Crystal record: Pb3Sn3S3Te2Se (Cm)

This crystal was built from PbSnSSe (R3m; itself made from PbSe by substitution) by replacing 66.7% of the Se by Te in an ordered pattern.

How was it computed?
PBEsol: plane-wave DFT, gave the structure
SevenNet-0: machine-learned potential, relaxed for itself
r2SCAN+rVV10: meta-GGA DFT, relaxed for itself

Computing times, on virtual CPUs of a shared Intel Xeon (Granite Rapids) server
Method | k-points | One run
PBEsol | 4×4×4 | 3.2 min on 1 CPU
r2SCAN+rVV10 | 4×4×4 | 90 s on 2 CPUs
SevenNet-0 | n/a | under 1 s on 1 CPU
One run is the wall time to compute the 12-atom cell from scratch, at fixed geometry with those k-points, plus any analysis of its bands, orbitals and charges, which differs between methods.

Spin-orbit coupling is left out of the properties listed below, though the crystal holds Pb and Te. The formation energy's elemental references include the S8 molecule.

Where are the atoms?
The crystal is monoclinic (Cm). Its primitive cell in extended XYZ format, in Å:
12
Lattice="0 7.4044 0.0101 6.4124 -3.7022 0.0101 -2.1542 -1.2437 -6.9609" pbc="T T T"
S 4.179 2.413 -1.713
S 2.179 -1.333 -1.691
S -0.065 2.554 -1.691
Te 4.237 0.001 -5.268
Te 2.119 3.669 -5.268
Se -0.046 -0.027 -5.337
Sn 0.14 0.081 -0.076
Sn 4.23 0.049 -0.144
Sn 2.157 3.639 -0.144
Pb 4.347 -2.499 -3.293
Pb 2.09 1.206 -3.294
Pb 0.009 5.014 -3.293

What does the calculation predict?
Property | PBEsol | SevenNet-0 | r2SCAN+rVV10
Band gap (eV) | n/a | n/a | 0.30
Formation energy (eV/atom) | −0.430 | −0.437 | −0.506
Volume per atom (Å³) | 27.52 | 29.29 | 28.30
Bulk modulus (GPa) | 47 | 30 | n/a

What is known of its stability?
The polar vibrations of monochalcogenides of Ge, Sn or Pb are sensitive to the pseudopotential, the basis and, with a narrow gap or none, the k-mesh. Under one functional, two programs can differ on them by tens of cm⁻¹, and even on whether the cell is stable, so a difference between methods needn't come from the functional. At 0 K, PBEsol finds no imaginary vibration at the zone centre. Its PBEsol energy of mixing from PbSnSSe and PbSnSTe in the R3m structure is +6 meV/atom.